Relaxed structures: InAl3AsSb3

In InAl3AsSb3, a fraction x of the Al atoms was replaced by Ga. Every composition used one cell of 8 atoms with 3 of these sites, and the atoms and the lattice relaxed.

InAl3AsSb3 (Pm), relaxed in r2SCAN+D3(BJ) (our DFT code):
{"group": "Pm", "cell": {"a": 7.484, "b": 4.321, "c": 7.511, "beta": 109.35}, "sites": [["Al", "1a", 0.0016, 0, 0.0023], ["Al", "1a", 0.5097, 0, 0.4907], ["Al", "1b", 0.9839, 0.5, 0.4932], ["As", "1b", 0.6291, 0.5, 0.3893], ["In", "1b", 0.5047, 0.5, 0.0153], ["Sb", "1a", 0.1258, 0, 0.3761], ["Sb", "1a", 0.6331, 0, 0.8644], ["Sb", "1b", 0.1121, 0.5, 0.8686]]}

InAl3AsSb3 (Pm), relaxed in TM (VASP):
{"group": "Pm", "cell": {"a": 7.471, "b": 4.317, "c": 7.507, "beta": 109.31}, "sites": [["Al", "1a", 0.002, 0, 0.0021], ["Al", "1a", 0.5089, 0, 0.4899], ["Al", "1b", 0.9832, 0.5, 0.493], ["As", "1b", 0.6287, 0.5, 0.3906], ["In", "1b", 0.5061, 0.5, 0.0168], ["Sb", "1a", 0.1252, 0, 0.3759], ["Sb", "1a", 0.6329, 0, 0.8636], ["Sb", "1b", 0.1131, 0.5, 0.8683]]}

InAl3AsSb3 (Pm), relaxed in SCAN0 (VASP):
{"group": "Pm", "cell": {"a": 7.454, "b": 4.309, "c": 7.486, "beta": 109.28}, "sites": [["Al", "1a", 0.0014, 0, 0.001], ["Al", "1a", 0.5087, 0, 0.4905], ["Al", "1b", 0.9839, 0.5, 0.4937], ["As", "1b", 0.6288, 0.5, 0.3891], ["In", "1b", 0.5062, 0.5, 0.0162], ["Sb", "1a", 0.1245, 0, 0.375], ["Sb", "1a", 0.6324, 0, 0.8651], ["Sb", "1b", 0.1143, 0.5, 0.8693]]}

InAl2GaAsSb3 (Pm), relaxed in r2SCAN (our DFT code):
{"group": "Pm", "cell": {"a": 7.519, "b": 4.333, "c": 7.53, "beta": 109.43}, "sites": [["Al", "1a", 0.5096, 0, 0.4908], ["Al", "1b", 0.9835, 0.5, 0.4928], ["As", "1b", 0.6293, 0.5, 0.3898], ["Ga", "1a", 0.0009, 0, 0.0014], ["In", "1b", 0.505, 0.5, 0.0157], ["Sb", "1a", 0.1251, 0, 0.3745], ["Sb", "1a", 0.6339, 0, 0.8654], ["Sb", "1b", 0.1127, 0.5, 0.8697]]}

InAl2GaAsSb3 (Pm), relaxed in PBEsol (our DFT code):
{"group": "Pm", "cell": {"a": 7.491, "b": 4.321, "c": 7.497, "beta": 109.39}, "sites": [["Al", "1a", 0.5094, 0, 0.4903], ["Al", "1b", 0.9836, 0.5, 0.4927], ["As", "1b", 0.6289, 0.5, 0.3896], ["Ga", "1a", 0.0013, 0, 0.0017], ["In", "1b", 0.5049, 0.5, 0.0155], ["Sb", "1a", 0.1254, 0, 0.3749], ["Sb", "1a", 0.6339, 0, 0.8654], ["Sb", "1b", 0.1127, 0.5, 0.8699]]}

InAl2GaAsSb3 (Pm), relaxed in r2SCAN+D3(BJ) (our DFT code):
{"group": "Pm", "cell": {"a": 7.482, "b": 4.311, "c": 7.493, "beta": 109.43}, "sites": [["Al", "1a", 0.5095, 0, 0.4905], ["Al", "1b", 0.9834, 0.5, 0.4926], ["As", "1b", 0.6292, 0.5, 0.3901], ["Ga", "1a", 0.0011, 0, 0.0015], ["In", "1b", 0.5051, 0.5, 0.0161], ["Sb", "1a", 0.1253, 0, 0.3746], ["Sb", "1a", 0.6338, 0, 0.8652], ["Sb", "1b", 0.1127, 0.5, 0.8695]]}

InAl2GaAsSb3 (Pm), relaxed in TM (VASP):
{"group": "Pm", "cell": {"a": 7.473, "b": 4.307, "c": 7.485, "beta": 109.38}, "sites": [["Al", "1a", 0.5117, 0, 0.488], ["Al", "1b", 0.9857, 0.5, 0.4943], ["As", "1b", 0.6315, 0.5, 0.3892], ["Ga", "1a", 0.9981, 0, 0.0036], ["In", "1b", 0.5032, 0.5, 0.0146], ["Sb", "1a", 0.1278, 0, 0.3763], ["Sb", "1a", 0.6315, 0, 0.8627], ["Sb", "1b", 0.1105, 0.5, 0.8713]]}

InAl2GaAsSb3 (Pm), relaxed in HSE06 (our DFT code):
{"group": "Pm", "cell": {"a": 7.519, "b": 4.329, "c": 7.533, "beta": 109.47}, "sites": [["Al", "1a", 0.5094, 0, 0.4912], ["Al", "1b", 0.984, 0.5, 0.4931], ["As", "1b", 0.6292, 0.5, 0.3893], ["Ga", "1a", 0.0009, 0, 0.0013], ["In", "1b", 0.505, 0.5, 0.0155], ["Sb", "1a", 0.1251, 0, 0.3746], ["Sb", "1a", 0.6334, 0, 0.8655], ["Sb", "1b", 0.113, 0.5, 0.8695]]}

InAl2GaAsSb3 (Pm), relaxed in SCAN0 (VASP):
{"group": "Pm", "cell": {"a": 7.453, "b": 4.301, "c": 7.47, "beta": 109.32}, "sites": [["Al", "1a", 0.5093, 0, 0.491], ["Al", "1b", 0.9838, 0.5, 0.4928], ["As", "1b", 0.6292, 0.5, 0.3897], ["Ga", "1a", 0.0007, 0, 0.0002], ["In", "1b", 0.5054, 0.5, 0.0166], ["Sb", "1a", 0.1247, 0, 0.3734], ["Sb", "1a", 0.6331, 0, 0.8664], ["Sb", "1b", 0.1138, 0.5, 0.8699]]}

InAl2GaAsSb3 (Pm), relaxed in LDA (CP2K):
{"group": "Pm", "cell": {"a": 7.431, "b": 4.287, "c": 7.432, "beta": 109.41}, "sites": [["Al", "1a", 0.5087, 0, 0.4905], ["Al", "1b", 0.9843, 0.5, 0.4928], ["As", "1b", 0.6292, 0.5, 0.3901], ["Ga", "1a", 0.0011, 0, 0.0013], ["In", "1b", 0.505, 0.5, 0.0153], ["Sb", "1a", 0.125, 0, 0.3747], ["Sb", "1a", 0.6338, 0, 0.8655], ["Sb", "1b", 0.1129, 0.5, 0.8698]]}

InAlGa2AsSb3 (Pm), relaxed in r2SCAN (our DFT code):
{"group": "Pm", "cell": {"a": 7.516, "b": 4.335, "c": 7.538, "beta": 109.5}, "sites": [["Al", "1b", 0.9834, 0.5, 0.4924], ["As", "1b", 0.6291, 0.5, 0.3892], ["Ga", "1a", 0.0017, 0, 0.0006], ["Ga", "1a", 0.5083, 0, 0.4929], ["In", "1b", 0.5053, 0.5, 0.0166], ["Sb", "1a", 0.1246, 0, 0.3734], ["Sb", "1a", 0.6344, 0, 0.8661], ["Sb", "1b", 0.1132, 0.5, 0.8688]]}

InAlGa2AsSb3 (Pm), relaxed in PBEsol (our DFT code):
{"group": "Pm", "cell": {"a": 7.487, "b": 4.32, "c": 7.507, "beta": 109.48}, "sites": [["Al", "1b", 0.9831, 0.5, 0.492], ["As", "1b", 0.6281, 0.5, 0.3892], ["Ga", "1a", 0.0023, 0, 0.0009], ["Ga", "1a", 0.5081, 0, 0.4928], ["In", "1b", 0.5054, 0.5, 0.0166], ["Sb", "1a", 0.125, 0, 0.3737], ["Sb", "1a", 0.6346, 0, 0.8663], ["Sb", "1b", 0.1134, 0.5, 0.8686]]}

InAlGa2AsSb3 (Pm), relaxed in r2SCAN+D3(BJ) (our DFT code):
{"group": "Pm", "cell": {"a": 7.477, "b": 4.311, "c": 7.5, "beta": 109.5}, "sites": [["Al", "1b", 0.9833, 0.5, 0.4922], ["As", "1b", 0.6289, 0.5, 0.3896], ["Ga", "1a", 0.0019, 0, 0.0006], ["Ga", "1a", 0.5081, 0, 0.4927], ["In", "1b", 0.5054, 0.5, 0.017], ["Sb", "1a", 0.1248, 0, 0.3734], ["Sb", "1a", 0.6343, 0, 0.8659], ["Sb", "1b", 0.1132, 0.5, 0.8685]]}

InAlGa2AsSb3 (Pm), relaxed in HSE06 (our DFT code):
{"group": "Pm", "cell": {"a": 7.509, "b": 4.339, "c": 7.519, "beta": 109.44}, "sites": [["Al", "1b", 0.9843, 0.5, 0.493], ["As", "1b", 0.6291, 0.5, 0.3889], ["Ga", "1a", 0.0022, 0, 0.9995], ["Ga", "1a", 0.5074, 0, 0.4941], ["In", "1b", 0.5053, 0.5, 0.0148], ["Sb", "1a", 0.1241, 0, 0.3735], ["Sb", "1a", 0.6343, 0, 0.867], ["Sb", "1b", 0.1133, 0.5, 0.8692]]}

InAlGa2AsSb3 (Pm), relaxed in LDA (CP2K):
{"group": "Pm", "cell": {"a": 7.425, "b": 4.286, "c": 7.442, "beta": 109.47}, "sites": [["Al", "1b", 0.984, 0.5, 0.4922], ["As", "1b", 0.6285, 0.5, 0.3895], ["Ga", "1a", 0.0022, 0, 0.0006], ["Ga", "1a", 0.5075, 0, 0.493], ["In", "1b", 0.5053, 0.5, 0.0162], ["Sb", "1a", 0.1246, 0, 0.3735], ["Sb", "1a", 0.6345, 0, 0.8664], ["Sb", "1b", 0.1134, 0.5, 0.8685]]}

InGa3AsSb3 (Pm), relaxed in PBEsol (our DFT code):
{"group": "Pm", "cell": {"a": 7.476, "b": 4.316, "c": 7.492, "beta": 109.34}, "sites": [["As", "1b", 0.6299, 0.5, 0.3894], ["Ga", "1a", 0.0006, 0, 0.0007], ["Ga", "1a", 0.508, 0, 0.4912], ["Ga", "1b", 0.9856, 0.5, 0.494], ["In", "1b", 0.5057, 0.5, 0.0169], ["Sb", "1a", 0.124, 0, 0.374], ["Sb", "1a", 0.633, 0, 0.8647], ["Sb", "1b", 0.1132, 0.5, 0.8691]]}

InGa3AsSb3 (Pm), relaxed in r2SCAN+D3(BJ) (our DFT code):
{"group": "Pm", "cell": {"a": 7.471, "b": 4.305, "c": 7.486, "beta": 109.4}, "sites": [["As", "1b", 0.6301, 0.5, 0.3896], ["Ga", "1a", 0.0003, 0, 0.0001], ["Ga", "1a", 0.5081, 0, 0.4918], ["Ga", "1b", 0.9855, 0.5, 0.4941], ["In", "1b", 0.5056, 0.5, 0.0171], ["Sb", "1a", 0.1239, 0, 0.3735], ["Sb", "1a", 0.6333, 0, 0.8648], ["Sb", "1b", 0.1132, 0.5, 0.869]]}

InGa3AsSb3 (Pm), relaxed in HSE06 (our DFT code):
{"group": "Pm", "cell": {"a": 7.522, "b": 4.33, "c": 7.535, "beta": 109.48}, "sites": [["As", "1b", 0.6299, 0.5, 0.3885], ["Ga", "1a", 0.0002, 0, 0.0002], ["Ga", "1a", 0.5083, 0, 0.4923], ["Ga", "1b", 0.9858, 0.5, 0.4942], ["In", "1b", 0.5052, 0.5, 0.0162], ["Sb", "1a", 0.124, 0, 0.3736], ["Sb", "1a", 0.6332, 0, 0.8656], ["Sb", "1b", 0.1135, 0.5, 0.8694]]}

InGa3AsSb3 (Pm), relaxed in LDA (CP2K):
{"group": "Pm", "cell": {"a": 7.418, "b": 4.28, "c": 7.43, "beta": 109.36}, "sites": [["As", "1b", 0.6301, 0.5, 0.3894], ["Ga", "1a", 0.0003, 0, 0.0004], ["Ga", "1a", 0.5075, 0, 0.4915], ["Ga", "1b", 0.9864, 0.5, 0.4944], ["In", "1b", 0.5054, 0.5, 0.0163], ["Sb", "1a", 0.1239, 0, 0.3738], ["Sb", "1a", 0.633, 0, 0.8648], ["Sb", "1b", 0.1134, 0.5, 0.8694]]}
